Relaxed structures: Pt

One point defect at a time was put into strained Pt: Pt vacancy; Pt interstitial; C interstitial. The perfect cell has 27 atoms. Its lattice was held, and the atoms relaxed.

Pt (R-3m), under +2.4% of biaxial strain in the (111) plane, relaxed in LDA (VASP):
{"group": "R-3m", "cell": {"a": 2.825, "c": 6.574}, "sites": [["Pt", "3a", 0, 0, 0]]}

A neutral Pt vacancy in Pt (R-3m), under +2.4% of biaxial strain in the (111) plane, 27-atom cell, relaxed in LDA (VASP):
{"group": "R-3m", "cell": {"a": 8.476, "c": 19.723}, "sites": [["Pt", "6c", 0, 0, 0.3326], ["Pt", "18f", 0, 0.3256, 0], ["Pt", "18h", 0.1084, 0.2167, 0.1091], ["Pt", "18h", 0.1106, 0.5553, 0.4448], ["Pt", "18h", 0.1109, 0.5555, 0.1102]]}

A neutral Pt interstitial in Pt (R-3m), under +2.4% of biaxial strain in the (111) plane, 27-atom cell, relaxed in LDA (VASP):
{"group": "R-3m", "cell": {"a": 8.476, "c": 19.723}, "sites": [["Pt", "3a", 0, 0, 0], ["Pt", "3b", 0, 0, 0.5], ["Pt", "6c", 0, 0, 0.1641], ["Pt", "18g", 0, 0.3147, 0.5], ["Pt", "18h", 0.0667, 0.5333, 0.5979], ["Pt", "18h", 0.1073, 0.5537, 0.2801], ["Pt", "18h", 0.1108, 0.5554, 0.9444]]}

A neutral C interstitial in Pt (R-3m), under +2.4% of biaxial strain in the (111) plane, 27-atom cell, relaxed in LDA (VASP):
{"group": "R-3m", "cell": {"a": 8.476, "c": 19.723}, "sites": [["C", "3a", 0, 0, 0], ["Pt", "3b", 0, 0, 0.5], ["Pt", "6c", 0, 0, 0.1675], ["Pt", "18g", 0, 0.3309, 0.5], ["Pt", "18h", 0.1017, 0.5508, 0.6095], ["Pt", "18h", 0.1093, 0.2187, 0.6107], ["Pt", "18h", 0.111, 0.2221, 0.2779]]}
